Relaxed structures from a DFT study of C on Ta's site in Ta3N5 (Cmcm)

They can include metastable forms and reference structures, such as a clean host or a free molecule. Learned potentials proposed many of the starting structures, and made any amorphous part.

A periodic cell (CN50Ta29, net moment 1 μB), relaxed in HSE06:
80
Lattice="0 -10.2616 0 0 0 10.2984 -9.6807 -5.1308 0" pbc="T T T"
Ta -7.718 -11.667 0.617
Ta -3.881 -11.622 0.603
Ta -5.836 -6.504 0.614
Ta -1.984 -6.494 0.598
Ta -0.027 -1.327 0.669
N -5.803 -12.248 0.761
N -7.785 -7.114 0.758
N -3.905 -7.105 0.753
N -0.02 -7.102 0.785
N -1.951 -1.97 0.771
N -7.749 -9.796 1.208
N -3.893 -9.788 1.215
N -5.817 -4.652 1.2
N -1.958 -4.637 1.224
N -0.038 -9.787 1.33
N -7.728 -12.703 2.545
Ta -7.734 -8.271 2.547
N -5.833 -7.58 2.536
Ta -3.902 -8.261 2.568
Ta -0.036 -8.167 2.572
N -1.976 -7.603 2.567
Ta -5.825 -3.14 2.595
Ta -2 -3.136 2.586
N -3.894 -2.444 2.588
N -0.01 -2.424 2.588
N -7.733 -9.79 3.924
N -3.927 -9.781 3.927
N -5.827 -4.678 3.916
N -1.998 -4.611 3.964
N -9.353 -14.815 4.234
N -0.02 -6.939 4.201
N -3.904 -7.115 4.349
N -5.842 -12.287 4.424
N -7.723 -7.179 4.361
N -1.94 -1.879 4.369
Ta -7.806 -11.627 4.481
Ta -3.907 -11.609 4.541
Ta -9.662 -6.621 4.456
Ta -5.796 -6.52 4.532
Ta -1.903 -6.56 4.596
C -8.807 -14.642 5.495
Ta -1.945 -3.75 5.749
Ta -7.737 -8.888 5.772
Ta -3.853 -8.847 5.772
Ta -5.809 -3.78 5.776
N -7.899 -13.689 5.851
N -5.835 -8.3 5.922
N -2.025 -8.144 5.923
N -3.866 -3.18 5.918
N 0.001 -2.983 5.895
N -9.296 -5.39 6.236
N -7.801 -10.805 6.329
N -3.865 -10.739 6.362
N -5.781 -5.635 6.354
N -1.835 -5.557 6.405
N -5.861 -12.982 7.653
Ta -7.826 -12.271 7.738
Ta -3.885 -12.261 7.705
N -7.767 -7.841 7.721
Ta -5.808 -7.159 7.736
Ta -1.901 -7.166 7.656
N -1.931 -2.596 7.728
N -3.917 -7.851 7.758
Ta -9.678 -7.112 7.848
N -0.013 -7.691 7.944
N -7.754 -10.757 9.071
N -3.912 -10.743 9.076
N -5.845 -5.62 9.067
N -1.999 -5.597 9.1
N -0.023 -0.451 9.104
N -5.846 -8.29 9.548
N -3.893 -3.153 9.502
N -0.017 -3.142 9.495
N -7.739 -13.414 9.576
N -1.973 -8.286 9.559
Ta -7.755 -8.91 9.685
Ta -3.899 -8.884 9.67
Ta -0.042 -8.814 9.678
Ta -5.829 -3.77 9.667
Ta -1.981 -3.764 9.681

A periodic cell (CN50Ta29, charge +3), relaxed in DD-RSH-CAM:
80
Lattice="0 -10.2616 0 0 0 10.2984 -9.6807 -5.1308 0" pbc="T T T"
Ta -7.754 -11.673 0.597
Ta -3.898 -11.661 0.612
Ta -5.788 -6.54 0.605
N -5.834 -12.29 0.737
Ta -9.672 -6.581 0.665
Ta -1.933 -6.538 0.655
N -7.735 -7.162 0.76
N -0.001 -7.205 0.772
N -3.853 -7.146 0.783
N -1.948 -2.035 0.769
N -0.019 -9.856 1.247
N -7.684 -9.832 1.21
N -3.834 -9.819 1.226
N -5.875 -4.683 1.192
N -2.025 -4.685 1.252
Ta -9.663 -13.445 2.557
N -7.768 -12.699 2.571
Ta -7.66 -8.284 2.56
Ta -3.826 -8.286 2.598
N -5.756 -7.628 2.587
N -1.875 -7.575 2.609
N -9.666 -7.518 2.584
Ta -5.849 -3.163 2.566
Ta -1.998 -3.166 2.59
N -3.905 -2.502 2.584
N -7.81 -9.767 3.924
N -5.801 -4.684 3.912
N -3.853 -9.794 3.953
N -1.737 -4.652 3.962
N -9.43 -14.82 4.289
N -7.697 -7.112 4.342
Ta -9.63 -6.534 4.338
N -1.939 -1.934 4.341
N -5.831 -12.259 4.393
N -3.787 -7.135 4.435
N -9.619 -12.489 4.515
Ta -3.873 -11.655 4.516
Ta -7.712 -11.601 4.509
Ta -5.753 -6.529 4.545
Ta -1.878 -6.527 4.587
C -9.254 -13.754 5.248
Ta -5.88 -3.791 5.731
N -7.911 -13.506 5.807
Ta -3.816 -8.94 5.797
Ta -7.733 -8.837 5.771
Ta -1.938 -3.702 5.759
N -5.796 -8.324 5.906
N -9.662 -7.906 5.897
N -3.87 -3.183 5.884
N -1.798 -8.306 6.002
N -7.767 -10.73 6.34
N -3.848 -10.77 6.375
N -0.519 -8.809 6.384
N -5.818 -5.637 6.355
N -1.997 -5.56 6.378
N -0.106 -7.948 7.508
N -5.889 -12.964 7.61
Ta -7.796 -12.318 7.641
Ta -3.901 -12.322 7.702
N -3.863 -7.811 7.701
Ta -5.8 -7.167 7.723
N -1.953 -2.717 7.747
N -7.737 -7.886 7.751
Ta -2.002 -7.067 7.755
Ta -0.01 -2.148 7.953
N -0.008 -0.542 9.028
N -7.815 -10.794 9.053
N -3.876 -10.79 9.09
N -5.828 -5.656 9.078
N -1.882 -5.618 9.129
N -7.816 -13.441 9.451
N -5.769 -8.336 9.529
N -1.919 -8.29 9.528
N -3.939 -3.212 9.492
N -0.005 -3.23 9.564
Ta -7.674 -8.971 9.671
Ta -3.845 -8.938 9.697
Ta -0.037 -8.939 9.7
Ta -5.881 -3.799 9.676
Ta -2.034 -3.785 9.728

A periodic cell (CN50Ta29, charge +2, net moment 1 μB), relaxed in DD-RSH-CAM:
80
Lattice="0 -10.2616 0 0 0 10.2984 -9.6807 -5.1308 0" pbc="T T T"
Ta -7.674 -11.651 0.605
Ta -3.87 -11.631 0.612
Ta -5.839 -6.508 0.618
Ta -2.029 -6.476 0.558
N -3.913 -7.113 0.748
N -0.026 -7.069 0.684
Ta -0.022 -1.358 0.698
N -5.794 -12.251 0.765
N -7.785 -7.124 0.775
N -1.942 -1.977 0.785
N -7.727 -9.804 1.216
N -3.877 -9.792 1.214
N -5.824 -4.657 1.205
N -1.979 -4.645 1.213
N -0.029 -9.776 1.311
Ta -0.051 -8.132 2.318
N -7.757 -12.692 2.539
Ta -7.747 -8.28 2.546
Ta -3.906 -8.278 2.545
N -5.827 -7.605 2.549
N -1.962 -7.55 2.564
Ta -5.834 -3.154 2.568
Ta -1.991 -3.146 2.569
N -3.899 -2.475 2.591
N -0.015 -2.41 2.607
N -7.815 -9.824 3.932
N -3.905 -9.784 3.927
N -5.877 -4.674 3.937
N -1.897 -4.67 3.951
N -3.901 -7.095 4.345
N -9.636 -12.475 4.389
N -5.833 -12.273 4.418
N -7.722 -7.193 4.357
N -1.953 -1.937 4.378
N -9.638 -13.819 4.51
Ta -7.69 -11.637 4.525
Ta -3.879 -11.616 4.526
Ta -5.826 -6.526 4.524
Ta -9.669 -6.771 4.611
Ta -2.014 -6.589 4.566
C -8.869 -14.367 5.538
Ta -1.981 -3.8 5.746
Ta -7.692 -8.923 5.789
Ta -3.863 -8.889 5.783
Ta -5.779 -3.816 5.796
N -7.834 -13.601 5.938
N -5.827 -8.3 5.907
N -2.055 -8.168 5.926
N -9.263 -5.311 5.875
N -3.865 -3.204 5.913
N -0.002 -3.057 5.918
N -7.705 -10.799 6.35
N -3.861 -10.764 6.358
N -5.76 -5.652 6.359
N -1.914 -5.6 6.387
Ta -1.927 -7.184 7.641
N -5.827 -12.989 7.676
Ta -3.877 -12.265 7.717
N -7.76 -7.879 7.724
Ta -5.807 -7.167 7.74
N -1.924 -2.638 7.726
Ta -7.785 -12.274 7.761
N -3.928 -7.871 7.759
N -0.004 -7.685 7.907
Ta -9.674 -7.174 7.92
N -3.897 -10.757 9.082
N -7.726 -10.749 9.072
N -5.848 -5.635 9.073
N -2.026 -5.594 9.073
N -0.008 -0.472 9.073
N -1.971 -8.299 9.535
N -3.892 -3.155 9.521
N -0.012 -3.14 9.538
N -7.731 -13.42 9.561
Ta -0.039 -8.819 9.563
N -5.838 -8.293 9.559
Ta -7.722 -8.911 9.687
Ta -3.892 -8.897 9.656
Ta -5.824 -3.785 9.653
Ta -2.003 -3.773 9.666

A periodic cell (CN50Ta29, charge +1), relaxed in DD-RSH-CAM:
80
Lattice="0 -10.2616 0 0 0 10.2984 -9.6807 -5.1308 0" pbc="T T T"
Ta -7.684 -11.661 0.608
Ta -3.87 -11.631 0.612
Ta -5.833 -6.512 0.623
Ta -2.009 -6.487 0.584
N -3.905 -7.114 0.749
N -0.018 -7.087 0.699
Ta -0.021 -1.357 0.71
N -5.792 -12.259 0.753
N -7.78 -7.119 0.774
N -1.943 -1.978 0.78
N -7.732 -9.806 1.212
N -3.881 -9.794 1.219
N -5.829 -4.66 1.205
N -1.969 -4.647 1.216
N -0.023 -9.792 1.337
Ta -0.046 -8.155 2.387
N -7.735 -12.676 2.522
Ta -7.741 -8.275 2.539
N -5.818 -7.606 2.538
Ta -3.894 -8.272 2.553
N -1.962 -7.54 2.56
Ta -5.837 -3.151 2.576
Ta -1.99 -3.138 2.581
N -3.897 -2.471 2.585
N -0.011 -2.414 2.596
N -7.816 -9.82 3.932
N -3.895 -9.79 3.929
N -5.877 -4.68 3.932
N -1.915 -4.664 3.953
N -7.7 -7.215 4.343
N -9.631 -13.821 4.443
N -9.647 -12.39 4.368
N -5.835 -12.287 4.411
N -3.893 -7.116 4.351
N -1.958 -1.947 4.38
Ta -7.718 -11.635 4.51
Ta -3.882 -11.622 4.529
Ta -5.811 -6.527 4.529
Ta -9.643 -6.765 4.625
Ta -1.971 -6.582 4.594
C -8.89 -14.332 5.432
Ta -1.987 -3.786 5.74
Ta -7.692 -8.921 5.786
Ta -3.86 -8.883 5.778
N -9.235 -5.313 5.787
Ta -5.819 -3.806 5.791
N -7.863 -13.579 5.933
N -5.822 -8.311 5.92
N -9.679 -8.192 5.937
N -2.055 -8.156 5.947
N -3.878 -3.21 5.921
N -7.716 -10.794 6.351
N -3.872 -10.765 6.358
N -5.777 -5.65 6.355
N -1.881 -5.586 6.401
N -5.839 -12.993 7.676
Ta -7.799 -12.286 7.734
Ta -3.883 -12.269 7.711
N -7.757 -7.869 7.732
Ta -1.926 -7.177 7.656
N -1.935 -2.627 7.73
N -3.93 -7.866 7.773
Ta -5.81 -7.164 7.75
N -0.014 -7.69 7.921
Ta 0.001 -2.053 7.932
N -7.724 -10.755 9.066
N -3.899 -10.758 9.084
N -5.843 -5.636 9.074
N -2.033 -5.598 9.086
N -0.007 -0.473 9.077
N -1.971 -8.306 9.546
N -3.898 -3.158 9.517
N -0.015 -3.159 9.529
N -7.734 -13.422 9.559
Ta -0.041 -8.817 9.588
N -5.838 -8.297 9.564
Ta -7.72 -8.932 9.681
Ta -3.892 -8.898 9.658
Ta -5.83 -3.782 9.659
Ta -2.012 -3.775 9.673

A periodic cell (CN50Ta29, charge -1), relaxed in DD-RSH-CAM:
80
Lattice="0 -10.2616 0 0 0 10.2984 -9.6807 -5.1308 0" pbc="T T T"
Ta -7.734 -11.657 0.624
Ta -3.885 -11.626 0.596
Ta -5.833 -6.505 0.612
Ta -1.967 -6.482 0.61
Ta -0.028 -1.34 0.633
N -5.808 -12.247 0.759
N -7.782 -7.109 0.759
N -3.9 -7.098 0.762
N -0.019 -7.105 0.809
N -1.956 -1.967 0.765
N -7.766 -9.79 1.205
N -3.901 -9.79 1.214
N -5.813 -4.651 1.199
N -1.934 -4.626 1.218
N -0.042 -9.796 1.329
Ta -7.752 -8.264 2.548
N -5.835 -7.58 2.537
N -7.727 -12.706 2.55
Ta -3.898 -8.264 2.567
Ta -0.021 -8.225 2.625
N -1.968 -7.623 2.579
Ta -5.827 -3.144 2.595
Ta -1.989 -3.132 2.588
N -3.895 -2.443 2.585
N -0.015 -2.421 2.585
N -7.727 -9.8 3.917
N -3.923 -9.785 3.927
N -5.835 -4.678 3.917
N -2.003 -4.614 3.961
N -0.021 -6.941 4.216
N -9.352 -14.81 4.252
N -3.907 -7.115 4.345
N -5.846 -12.293 4.428
N -7.728 -7.187 4.355
N -1.943 -1.884 4.37
Ta -7.809 -11.629 4.482
Ta -3.905 -11.615 4.542
Ta -9.668 -6.572 4.478
Ta -5.807 -6.523 4.523
Ta -1.906 -6.558 4.593
C -8.853 -14.699 5.529
Ta -7.739 -8.897 5.768
Ta -3.854 -8.843 5.77
Ta -5.84 -3.782 5.786
Ta -1.946 -3.745 5.754
N -7.925 -13.732 5.887
N -5.833 -8.299 5.916
N -9.674 -8.149 5.867
N -2.032 -8.136 5.93
N -3.872 -3.18 5.922
N -7.8 -10.813 6.331
N -9.249 -5.499 6.292
N -3.866 -10.734 6.36
N -5.778 -5.637 6.35
N -1.844 -5.553 6.405
N -5.863 -12.985 7.657
Ta -7.836 -12.281 7.745
Ta -3.861 -12.26 7.695
N -7.76 -7.853 7.71
Ta -5.81 -7.154 7.732
Ta -1.903 -7.158 7.666
Ta -9.624 -6.99 7.712
N -1.909 -2.564 7.707
N -3.923 -7.851 7.759
N -0.024 -7.678 7.954
N -7.772 -10.756 9.074
N -3.915 -10.735 9.073
N -5.837 -5.613 9.066
N -1.98 -5.59 9.105
N -0.026 -0.421 9.107
N -5.854 -8.283 9.547
N -3.88 -3.147 9.492
N -0.009 -3.099 9.48
N -7.741 -13.417 9.577
N -1.982 -8.278 9.563
Ta -7.789 -8.898 9.671
Ta -3.909 -8.88 9.671
Ta -0.05 -8.806 9.704
Ta -5.822 -3.759 9.662
Ta -1.94 -3.741 9.66

A periodic cell (CN50Ta29, net moment 1 μB), relaxed in DD-RSH-CAM:
80
Lattice="0 -10.2616 0 0 0 10.2984 -9.6807 -5.1308 0" pbc="T T T"
Ta -7.717 -11.668 0.617
Ta -3.881 -11.622 0.604
Ta -5.836 -6.504 0.616
Ta -1.985 -6.494 0.599
Ta -0.026 -1.326 0.673
N -5.803 -12.249 0.762
N -7.785 -7.116 0.759
N -3.906 -7.106 0.754
N -0.021 -7.103 0.785
N -1.951 -1.971 0.772
N -7.749 -9.798 1.207
N -3.894 -9.789 1.214
N -5.819 -4.653 1.2
N -1.959 -4.638 1.225
N -0.038 -9.787 1.332
N -7.728 -12.704 2.545
Ta -7.735 -8.274 2.547
N -5.834 -7.583 2.535
Ta -3.903 -8.264 2.567
Ta -0.037 -8.167 2.57
N -1.976 -7.607 2.567
Ta -5.826 -3.142 2.596
Ta -2.001 -3.138 2.587
N -3.894 -2.446 2.588
N -0.01 -2.425 2.589
N -7.733 -9.792 3.925
N -3.927 -9.782 3.927
N -5.824 -4.679 3.915
N -1.998 -4.612 3.966
N -9.347 -14.815 4.234
N -0.021 -6.939 4.199
N -3.905 -7.116 4.346
N -5.841 -12.288 4.423
N -7.723 -7.181 4.359
N -1.939 -1.879 4.368
Ta -7.806 -11.628 4.479
Ta -3.906 -11.609 4.54
Ta -9.66 -6.62 4.456
Ta -5.796 -6.52 4.53
Ta -1.904 -6.56 4.595
C -8.802 -14.643 5.493
Ta -1.945 -3.749 5.75
N -7.896 -13.691 5.85
Ta -7.738 -8.888 5.773
Ta -3.857 -8.847 5.773
Ta -5.807 -3.78 5.776
N -5.837 -8.299 5.924
N -9.68 -8.11 5.897
N -2.03 -8.141 5.924
N -3.864 -3.179 5.92
N -9.287 -5.389 6.237
N -7.803 -10.805 6.328
N -3.865 -10.738 6.361
N -5.779 -5.635 6.353
N -1.833 -5.555 6.405
N -5.86 -12.981 7.652
Ta -7.826 -12.27 7.737
Ta -3.884 -12.258 7.705
N -7.767 -7.84 7.722
Ta -5.809 -7.156 7.737
Ta -1.902 -7.164 7.656
N -1.931 -2.593 7.729
N -3.918 -7.849 7.759
N -0.014 -7.688 7.945
Ta -9.678 -7.112 7.852
N -7.754 -10.757 9.07
N -3.912 -10.742 9.077
N -5.845 -5.619 9.068
N -2 -5.597 9.101
N -0.024 -0.451 9.107
N -5.846 -8.289 9.547
N -3.894 -3.151 9.501
N -0.017 -3.142 9.495
N -7.74 -13.413 9.574
N -1.974 -8.286 9.557
Ta -7.755 -8.911 9.684
Ta -3.9 -8.884 9.668
Ta -0.044 -8.814 9.675
Ta -5.829 -3.77 9.665
Ta -1.983 -3.764 9.681
